Relaxed structures: Fe2Pd6Ag

The outermost plane of Fe on both faces of a (001) film of Fe2Pd6Ag was replaced by Mn, Co or Ni. The film has 9 atoms in its cell. They relaxed, at the in-plane lattice that an earlier step gave it.

A (001) film of Fe2Pd6Ag, about 8 Å thick (on the ordered crystal's own axes), spin-polarized, relaxed in PBEsol:
9
Lattice="4.7373 0.0005 0 -1.6017 3.5506 0 0 0 19.7013" pbc="T T F"
Fe 3.694 1.667 6.696
Pd 1.389 2.763 7.137
Pd 0.615 0.277 7.941
Pd 2.956 1.334 8.986
Ag 0.593 2.404 9.851
Pd 2.967 3.475 10.716
Pd 2.173 0.98 11.76
Pd -0.203 2.045 12.564
Fe 2.229 3.142 13.006

A (001) film of Fe2Pd6Ag, about 8 Å thick (on the ordered crystal's own axes), spin-polarized, relaxed in r2SCAN:
9
Lattice="4.7373 0.0005 0 -1.6017 3.5506 0 0 0 19.7013" pbc="T T F"
Fe 3.648 1.646 6.642
Pd 1.366 2.753 7.057
Pd 0.601 0.271 7.906
Pd 2.952 1.332 8.96
Ag 0.593 2.404 9.851
Pd 2.972 3.477 10.741
Pd 2.187 0.987 11.796
Pd -0.179 2.056 12.645
Fe 2.275 3.163 13.06

A (001) film of Fe2Pd6Ag, about 8 Å thick (on the ordered crystal's own axes), with Mn for the outermost Fe, spin-polarized, relaxed in PBEsol:
9
Lattice="4.7373 0.0005 0 -1.6017 3.5506 0 0 0 19.3107" pbc="T T F"
Mn 3.704 1.671 6.375
Pd 1.382 2.76 6.996
Pd 0.62 0.28 7.767
Pd 2.963 1.337 8.78
Ag 0.593 2.404 9.655
Pd 2.961 3.472 10.53
Pd 2.168 0.978 11.544
Pd -0.195 2.049 12.315
Mn 2.22 3.138 12.935

A (001) film of Fe2Pd6Ag, about 8 Å thick (on the ordered crystal's own axes), with Mn for the outermost Fe, spin-polarized, relaxed in r2SCAN:
9
Lattice="4.7373 0.0005 0 -1.6017 3.5506 0 0 0 19.3107" pbc="T T F"
Mn 3.694 1.667 6.278
Pd 1.372 2.756 6.943
Pd 0.614 0.277 7.739
Pd 2.964 1.337 8.752
Ag 0.593 2.404 9.655
Pd 2.96 3.472 10.559
Pd 2.174 0.981 11.572
Pd -0.186 2.053 12.368
Mn 2.229 3.142 13.033

A (001) film of Fe2Pd6Ag, about 8 Å thick (on the ordered crystal's own axes), with Co for the outermost Fe, spin-polarized, relaxed in PBEsol:
9
Lattice="4.7373 0.0005 0 -1.6017 3.5506 0 0 0 19.3107" pbc="T T F"
Co 3.764 1.698 6.544
Pd 1.405 2.77 6.957
Pd 0.628 0.283 7.763
Pd 2.954 1.332 8.797
Ag 0.593 2.404 9.655
Pd 2.97 3.476 10.514
Pd 2.16 0.974 11.548
Pd -0.219 2.038 12.353
Co 2.16 3.111 12.766

A (001) film of Fe2Pd6Ag, about 8 Å thick (on the ordered crystal's own axes), with Co for the outermost Fe, spin-polarized, relaxed in r2SCAN:
9
Lattice="4.7373 0.0005 0 -1.6017 3.5506 0 0 0 19.3107" pbc="T T F"
Co 3.741 1.688 6.441
Pd 1.418 2.776 6.878
Pd 0.624 0.281 7.736
Pd 2.951 1.331 8.77
Ag 0.593 2.404 9.655
Pd 2.973 3.478 10.541
Pd 2.164 0.976 11.575
Pd -0.232 2.032 12.432
Co 2.183 3.121 12.869

A (001) film of Fe2Pd6Ag, about 8 Å thick (on the ordered crystal's own axes), with Ni for the outermost Fe, spin-polarized, relaxed in PBEsol:
9
Lattice="4.7373 0.0005 0 -1.6017 3.5506 0 0 0 19.3107" pbc="T T F"
Ni 3.736 1.685 6.537
Pd 1.402 2.769 7.005
Pd 0.629 0.284 7.784
Pd 2.961 1.336 8.801
Ag 0.593 2.404 9.655
Pd 2.962 3.473 10.509
Pd 2.159 0.974 11.527
Pd -0.216 2.039 12.305
Ni 2.188 3.124 12.774

A (001) film of Fe2Pd6Ag, about 8 Å thick (on the ordered crystal's own axes), with Ni for the outermost Fe, spin-polarized, relaxed in r2SCAN:
9
Lattice="4.7373 0.0005 0 -1.6017 3.5506 0 0 0 19.3107" pbc="T T F"
Ni 3.683 1.661 6.468
Pd 1.399 2.767 6.935
Pd 0.616 0.278 7.726
Pd 2.961 1.336 8.766
Ag 0.593 2.404 9.655
Pd 2.963 3.473 10.545
Pd 2.172 0.98 11.585
Pd -0.212 2.041 12.376
Ni 2.241 3.147 12.843
